Crystal record: Co3Cu4Ti (P3m1)

Co3Cu4Ti was derived from Co3Cu4Al (P3m1; itself made from Cu by substitution) by replacing Al by Ti.

How was it computed?
We optimised the atoms and lattice with plane-wave PBEsol in VASP, keeping the symmetry. For comparison we relaxed it with the machine-learned potential SevenNet-0.

Computing times, on virtual CPUs of a shared server
Method | k-points | One run
PBEsol (VASP) | 18×18×3 | 2.6 min on 12 CPUs
SevenNet-0 | n/a | under 1 s on 1 CPU
One run is the wall time to compute the 8-atom cell from scratch, at fixed geometry with those k-points, plus any analysis of its bands, orbitals and charges, which differs between methods.

The density of states is a broadened average over interpolated bands, and can be 20% or more from the value at the Fermi level itself. The spins were started parallel, and another order may lie lower.

What does the calculation predict?
Property | Method and value
Formation energy (eV/atom) | PBEsol gives 0.108, SevenNet-0 gives 0.073
Spin moment per atom (μB) | PBEsol gives 0.57
Volume per atom (Å³) | PBEsol gives 11.49, SevenNet-0 gives 11.93
Bulk modulus (GPa) | SevenNet-0 gives 124
Density of states at E_F (states/eV per atom) | PBEsol gives 0.71

It has no band gap in PBEsol, and the states at the Fermi level are mainly Co d.

What is known of its stability?
At 0 K, SevenNet-0 finds no imaginary vibration at the zone centre. In PBEsol it is unstable against its elements.

Where are the atoms?
{"space_group": "P3m1 (No. 156)", "abc_angstrom": [2.508, 2.508, 16.874], "angles": [90, 90, 120], "sites": [["Ti", "1a", 0, 0, 0.2512], ["Co", "1a", 0, 0, 0.9917], ["Co", "1a", 0, 0, 0.5126], ["Co", "1b", 0.3333, 0.6667, 0.6247], ["Cu", "1b", 0.3333, 0.6667, 0.1139], ["Cu", "1c", 0.6667, 0.3333, 0.3884], ["Cu", "1a", 0, 0, 0.7472], ["Cu", "1c", 0.6667, 0.3333, 0.8705]]}